Relaxed structures: HfSnS3Te

In HfSnS3Te, one S atom in 12 (site 2 of 3) was replaced by As, Se or Sb. All runs used one cell of 24 atoms, in which the atoms and the lattice relaxed.

HfSnS3Te (P3m1), relaxed in BEEF-vdW (VASP):
{"group": "P3m1", "cell": {"a": 3.772, "c": 13.335}, "sites": [["Hf", "1a", 0, 0, 0.3828], ["S", "1a", 0, 0, 0.7447], ["S", "1b", "1/3", "2/3", 0.2781], ["S", "1c", "2/3", "1/3", 0.4865], ["Sn", "1b", "1/3", "2/3", 0.8545], ["Te", "1c", "2/3", "1/3", 0.0035]]}

HfSnS3Te (P3m1), relaxed in r2SCAN+D3(BJ)+SOC (our DFT code):
{"group": "P3m1", "cell": {"a": 3.738, "c": 12.416}, "sites": [["Hf", "1b", "1/3", "2/3", 0.6172], ["S", "1a", 0, 0, 0.5063], ["S", "1b", "1/3", "2/3", 0.261], ["S", "1c", "2/3", "1/3", 0.7296], ["Sn", "1c", "2/3", "1/3", 0.145], ["Te", "1a", 0, 0, 0.9909]]}

HfSnS3Te (P3m1), relaxed in HSE06+D3(BJ) (our DFT code):
{"group": "P3m1", "cell": {"a": 3.698, "c": 11.929}, "sites": [["Hf", "1a", 0, 0, 0.3822], ["S", "1a", 0, 0, 0.736], ["S", "1b", "1/3", "2/3", 0.2641], ["S", "1c", "2/3", "1/3", 0.4985], ["Sn", "1b", "1/3", "2/3", 0.8557], ["Te", "1c", "2/3", "1/3", 0.0135]]}

As substituting for S (site 2 of 3) in HfSnS3Te (P3m1), 1 in 12, relaxed in r2SCAN+D3(BJ) (our DFT code):
{"group": "P3m1", "cell": {"a": 7.467, "c": 12.55}, "sites": [["As", "1a", 0, 0, 0.7263], ["Hf", "1a", 0, 0, 0.3816], ["Hf", "3d", 0.5001, 0.0002, 0.3837], ["S", "1b", "1/3", "2/3", 0.4939], ["S", "1c", "2/3", "1/3", 0.2728], ["S", "3d", 0.1671, 0.3342, 0.2716], ["S", "3d", 0.3325, 0.1663, 0.4931], ["S", "3d", 0.5025, 0.0049, 0.7418], ["Sn", "1c", "2/3", "1/3", 0.8569], ["Sn", "3d", 0.1634, 0.3267, 0.8519], ["Te", "1b", "1/3", "2/3", 0.9994], ["Te", "3d", 0.338, 0.169, 0.0143]]}

As substituting for S (site 2 of 3) in HfSnS3Te (P3m1), 1 in 12, relaxed in rVV10 (our DFT code):
{"group": "P3m1", "cell": {"a": 7.551, "c": 12.605}, "sites": [["As", "1a", 0, 0, 0.7187], ["Hf", "1a", 0, 0, 0.3814], ["Hf", "3d", 0.5001, 0.0001, 0.3854], ["S", "1b", "1/3", "2/3", 0.4966], ["S", "1c", "2/3", "1/3", 0.2738], ["S", "3d", 0.1675, 0.335, 0.2717], ["S", "3d", 0.3315, 0.1658, 0.4952], ["S", "3d", 0.5023, 0.0046, 0.7363], ["Sn", "1c", "2/3", "1/3", 0.8541], ["Sn", "3d", 0.1637, 0.3274, 0.8481], ["Te", "1b", "1/3", "2/3", 0.0028], ["Te", "3d", 0.3365, 0.1682, 0.0208]]}

As substituting for S (site 2 of 3) in HfSnS3Te (P3m1), 1 in 12, relaxed in BEEF-vdW (VASP):
{"group": "P3m1", "cell": {"a": 7.529, "c": 13.479}, "sites": [["As", "1a", 0, 0, 0.7302], ["Hf", "1a", 0, 0, 0.3821], ["Hf", "3d", 0.5, 0, 0.3836], ["S", "1b", "1/3", "2/3", 0.4868], ["S", "1c", "2/3", "1/3", 0.2801], ["S", "3d", 0.167, 0.3341, 0.2793], ["S", "3d", 0.3326, 0.1663, 0.4861], ["S", "3d", 0.503, 0.006, 0.7473], ["Sn", "1c", "2/3", "1/3", 0.8575], ["Sn", "3d", 0.1634, 0.3268, 0.8506], ["Te", "1b", "1/3", "2/3", 0.9923], ["Te", "3d", 0.3352, 0.1676, 0.0101]]}

As substituting for S (site 2 of 3) in HfSnS3Te (P3m1), 1 in 12, relaxed in r2SCAN+D3(BJ)+SOC (our DFT code):
{"group": "P3m1", "cell": {"a": 7.464, "c": 12.552}, "sites": [["As", "1a", 0, 0, 0.7261], ["Hf", "1a", 0, 0, 0.3816], ["Hf", "3d", 0.5001, 0.0002, 0.3836], ["S", "1b", "1/3", "2/3", 0.4939], ["S", "1c", "2/3", "1/3", 0.2728], ["S", "3d", 0.1671, 0.3341, 0.2716], ["S", "3d", 0.3326, 0.1663, 0.493], ["S", "3d", 0.5024, 0.0048, 0.7416], ["Sn", "1c", "2/3", "1/3", 0.857], ["Sn", "3d", 0.1634, 0.3268, 0.8516], ["Te", "1b", "1/3", "2/3", 0.9996], ["Te", "3d", 0.3376, 0.1688, 0.0148]]}

As substituting for S (site 2 of 3) in HfSnS3Te (P3m1), 1 in 12, relaxed in HSE06+D3(BJ) (our DFT code):
{"group": "P3m1", "cell": {"a": 7.384, "c": 12.054}, "sites": [["As", "1a", 0, 0, 0.7222], ["Hf", "1a", 0, 0, 0.3807], ["Hf", "3d", 0.5001, 0.0002, 0.3835], ["S", "1b", "1/3", "2/3", 0.4992], ["S", "1c", "2/3", "1/3", 0.2673], ["S", "3d", 0.1673, 0.3345, 0.2655], ["S", "3d", 0.3322, 0.1661, 0.498], ["S", "3d", 0.502, 0.004, 0.738], ["Sn", "1c", "2/3", "1/3", 0.8561], ["Sn", "3d", 0.1632, 0.3265, 0.8526], ["Te", "1b", "1/3", "2/3", 0.0046], ["Te", "3d", 0.3388, 0.1694, 0.019]]}

Se substituting for S (site 2 of 3) in HfSnS3Te (P3m1), 1 in 12, relaxed in r2SCAN+D3(BJ) (our DFT code):
{"group": "P3m1", "cell": {"a": 7.494, "c": 12.489}, "sites": [["Hf", "1a", 0, 0, 0.381], ["Hf", "3d", 0.5, 0.0001, 0.3821], ["S", "1b", "1/3", "2/3", 0.4923], ["S", "1c", "2/3", "1/3", 0.2706], ["S", "3d", 0.0001, 0.5, 0.7419], ["S", "3d", 0.1668, 0.3336, 0.2703], ["S", "3d", 0.3332, 0.1666, 0.4919], ["Se", "1a", 0, 0, 0.7297], ["Sn", "1c", "2/3", "1/3", 0.8563], ["Sn", "3d", 0.1677, 0.3354, 0.8572], ["Te", "1b", "1/3", "2/3", 0.0105], ["Te", "3d", 0.3341, 0.1671, 0.0098]]}

Se substituting for S (site 2 of 3) in HfSnS3Te (P3m1), 1 in 12, relaxed in rVV10 (our DFT code):
{"group": "P3m1", "cell": {"a": 7.579, "c": 12.555}, "sites": [["Hf", "1a", 0, 0, 0.3814], ["Hf", "3d", 0.5001, 0.0001, 0.3834], ["S", "1b", "1/3", "2/3", 0.4942], ["S", "1c", "2/3", "1/3", 0.271], ["S", "3d", 0, 0.5, 0.7364], ["S", "3d", 0.167, 0.3339, 0.2705], ["S", "3d", 0.3329, 0.1665, 0.4936], ["Se", "1a", 0, 0, 0.7235], ["Sn", "1c", "2/3", "1/3", 0.8524], ["Sn", "3d", 0.1676, 0.3353, 0.8543], ["Te", "1b", "1/3", "2/3", 0.0159], ["Te", "3d", 0.3355, 0.1677, 0.0156]]}

Se substituting for S (site 2 of 3) in HfSnS3Te (P3m1), 1 in 12, relaxed in BEEF-vdW (VASP):
{"group": "P3m1", "cell": {"a": 7.565, "c": 13.404}, "sites": [["Hf", "1a", 0, 0, 0.3813], ["Hf", "3d", 0.5, 0, 0.3822], ["S", "1b", "1/3", "2/3", 0.485], ["S", "1c", "2/3", "1/3", 0.2783], ["S", "3d", 0.1668, 0.3336, 0.2781], ["S", "3d", 0.3332, 0.1666, 0.4847], ["S", "3d", 0.5004, 0.0007, 0.7475], ["Se", "1a", 0, 0, 0.7347], ["Sn", "1c", "2/3", "1/3", 0.8559], ["Sn", "3d", 0.1676, 0.3353, 0.8567], ["Te", "1b", "1/3", "2/3", 0.0045], ["Te", "3d", 0.3345, 0.1673, 0.0042]]}

Se substituting for S (site 2 of 3) in HfSnS3Te (P3m1), 1 in 12, relaxed in r2SCAN+D3(BJ)+SOC (our DFT code):
{"group": "P3m1", "cell": {"a": 7.496, "c": 12.478}, "sites": [["Hf", "1a", 0, 0, 0.381], ["Hf", "3d", 0.5, 0.0001, 0.3821], ["S", "1b", "1/3", "2/3", 0.4922], ["S", "1c", "2/3", "1/3", 0.2706], ["S", "3d", 0.0002, 0.5001, 0.7419], ["S", "3d", 0.1668, 0.3336, 0.2703], ["S", "3d", 0.3332, 0.1666, 0.4918], ["Se", "1a", 0, 0, 0.7296], ["Sn", "1c", "2/3", "1/3", 0.8564], ["Sn", "3d", 0.1677, 0.3354, 0.8573], ["Te", "1b", "1/3", "2/3", 0.0106], ["Te", "3d", 0.3341, 0.1671, 0.0099]]}

Se substituting for S (site 2 of 3) in HfSnS3Te (P3m1), 1 in 12, relaxed in HSE06+D3(BJ) (our DFT code):
{"group": "P3m1", "cell": {"a": 7.419, "c": 11.975}, "sites": [["Hf", "1a", 0, 0, 0.3802], ["Hf", "3d", 0.5, 0, 0.3816], ["S", "1b", "1/3", "2/3", 0.4972], ["S", "1c", "2/3", "1/3", 0.2643], ["S", "3d", 0.0007, 0.5004, 0.7385], ["S", "3d", 0.1668, 0.3337, 0.264], ["S", "3d", 0.3333, 0.1666, 0.4966], ["Se", "1a", 0, 0, 0.7265], ["Sn", "1c", "2/3", "1/3", 0.8567], ["Sn", "3d", 0.1677, 0.3354, 0.8583], ["Te", "1b", "1/3", "2/3", 0.0151], ["Te", "3d", 0.3346, 0.1673, 0.0142]]}

Sb substituting for S (site 2 of 3) in HfSnS3Te (P3m1), 1 in 12, relaxed in r2SCAN+D3(BJ) (our DFT code):
{"group": "P3m1", "cell": {"a": 7.5, "c": 12.707}, "sites": [["Hf", "1a", 0, 0, 0.3765], ["Hf", "3d", 0.5001, 0.0002, 0.381], ["S", "1b", "1/3", "2/3", 0.4895], ["S", "1c", "2/3", "1/3", 0.2723], ["S", "3d", 0.1674, 0.3347, 0.2703], ["S", "3d", 0.332, 0.166, 0.4881], ["S", "3d", 0.502, 0.004, 0.7475], ["Sb", "1a", 0, 0, 0.7147], ["Sn", "1c", "2/3", "1/3", 0.8582], ["Sn", "3d", 0.1648, 0.3297, 0.859], ["Te", "1b", "1/3", "2/3", 0.0032], ["Te", "3d", 0.342, 0.171, 0.016]]}

Sb substituting for S (site 2 of 3) in HfSnS3Te (P3m1), 1 in 12, relaxed in rVV10 (our DFT code):
{"group": "P3m1", "cell": {"a": 7.576, "c": 12.752}, "sites": [["Hf", "1a", 0, 0, 0.3752], ["Hf", "3d", 0.5, 0.0001, 0.3833], ["S", "1b", "1/3", "2/3", 0.4929], ["S", "1c", "2/3", "1/3", 0.2738], ["S", "3d", 0.1681, 0.3362, 0.2701], ["S", "3d", 0.3302, 0.1651, 0.4907], ["S", "3d", 0.5001, 0.0003, 0.7411], ["Sb", "1a", 0, 0, 0.7066], ["Sn", "1c", "2/3", "1/3", 0.8502], ["Sn", "3d", 0.1644, 0.3289, 0.8569], ["Te", "1b", "1/3", "2/3", 0.0075], ["Te", "3d", 0.3474, 0.1737, 0.0225]]}

Sb substituting for S (site 2 of 3) in HfSnS3Te (P3m1), 1 in 12, relaxed in BEEF-vdW (VASP):
{"group": "P3m1", "cell": {"a": 7.56, "c": 13.564}, "sites": [["Hf", "1a", 0, 0, 0.3787], ["Hf", "3d", 0.5, 0, 0.3823], ["S", "1b", "1/3", "2/3", 0.4844], ["S", "1c", "2/3", "1/3", 0.2802], ["S", "3d", 0.1673, 0.3347, 0.2786], ["S", "3d", 0.3319, 0.166, 0.4833], ["S", "3d", 0.5023, 0.0046, 0.7509], ["Sb", "1a", 0, 0, 0.7162], ["Sn", "1c", "2/3", "1/3", 0.8561], ["Sn", "3d", 0.1643, 0.3285, 0.8566], ["Te", "1b", "1/3", "2/3", 0.9957], ["Te", "3d", 0.3419, 0.171, 0.0112]]}

Sb substituting for S (site 2 of 3) in HfSnS3Te (P3m1), 1 in 12, relaxed in r2SCAN+D3(BJ)+SOC (our DFT code):
{"group": "P3m1", "cell": {"a": 7.495, "c": 12.72}, "sites": [["Hf", "1a", 0, 0, 0.3765], ["Hf", "3d", 0.5001, 0.0002, 0.3809], ["S", "1b", "1/3", "2/3", 0.4894], ["S", "1c", "2/3", "1/3", 0.2723], ["S", "3d", 0.1674, 0.3347, 0.2704], ["S", "3d", 0.3321, 0.166, 0.488], ["S", "3d", 0.5018, 0.0036, 0.7472], ["Sb", "1a", 0, 0, 0.7145], ["Sn", "1c", "2/3", "1/3", 0.8579], ["Sn", "3d", 0.1649, 0.3298, 0.8586], ["Te", "1b", "1/3", "2/3", 0.0037], ["Te", "3d", 0.3418, 0.1709, 0.0167]]}

Sb substituting for S (site 2 of 3) in HfSnS3Te (P3m1), 1 in 12, relaxed in HSE06+D3(BJ) (our DFT code):
{"group": "P3m1", "cell": {"a": 7.41, "c": 12.204}, "sites": [["Hf", "1a", 0, 0, 0.3752], ["Hf", "3d", 0.5001, 0.0002, 0.3815], ["S", "1b", "1/3", "2/3", 0.4956], ["S", "1c", "2/3", "1/3", 0.2674], ["S", "3d", 0.1677, 0.3354, 0.2645], ["S", "3d", 0.3315, 0.1657, 0.4935], ["S", "3d", 0.501, 0.0019, 0.7426], ["Sb", "1a", 0, 0, 0.7107], ["Sn", "1c", "2/3", "1/3", 0.855], ["Sn", "3d", 0.1647, 0.3294, 0.8597], ["Te", "1b", "1/3", "2/3", 0.0087], ["Te", "3d", 0.3447, 0.1723, 0.0207]]}
